Computed properties of MgCd4SSe4 (Imm2)

The starting structure is that of CdSe (F-43m), with 1/5 of the Cd replaced by Mg and 1/5 of the Se replaced by S in one ordered arrangement.

We optimised the atoms and lattice with plane-wave PBEsol in VASP, keeping the symmetry. For comparison we relaxed it with the machine-learned potential PET-OMAD-S.

Computing times, on virtual CPUs of a shared server
Method | k-points | One run
PBEsol (VASP) | 6×6×6 | 4.2 min on 2 CPUs
PET-OMAD-S | n/a | under 1 s on 1 CPU
One run is the wall time to compute the 10-atom cell from scratch, at fixed geometry with those k-points, plus any analysis of its bands, orbitals and charges, which differs between methods.

The formation energy's elemental references include the S8 molecule.

data_MgCd4SSe4
_symmetry_space_group_name_H-M 'Imm2'
_symmetry_Int_Tables_number 44
_cell_length_a 4.257
_cell_length_b 4.26
_cell_length_c 29.814
_cell_angle_alpha 90
_cell_angle_beta 90
_cell_angle_gamma 90
loop_
_atom_site_label
_atom_site_fract_x
_atom_site_fract_y
_atom_site_fract_z
Mg1 0 0 0.1956
S1 0.5 0 0.1535
Se1 0 0.5 0.4511
Se2 0.5 0 0.3474
Se3 0 0.5 0.2436
Se4 0 0.5 0.0548
Cd1 0 0 0.0029
Cd2 0 0 0.3992
Cd3 0 0 0.7954
Cd4 0 0 0.6066

Mg has 2 S at 2.47 and 2 Se at 2.57 Å.

Property | PBEsol | PET-OMAD-S
Band gap (eV) | 0.83 | n/a
Formation energy (eV/atom) | −0.711 | −0.718
Volume per atom (Å³) | 27.03 | 26.97
Bulk modulus (GPa) | 53 | 51
Harmonic-mean electron mass (m_e) | 0.091 | n/a
Harmonic-mean hole mass (m_e) | 0.24 | n/a
Shear modulus (GPa) | 16 | 15
Highest TO phonon at Γ (cm⁻¹) | 328 | 324

In PBEsol the gap is direct; the valence edge is mainly Se p. Local-orbital PBE+D3 in the program SIESTA disagrees on the band gap, giving 1.10 eV.

At 0 K, PBEsol finds no imaginary vibration at the zone centre.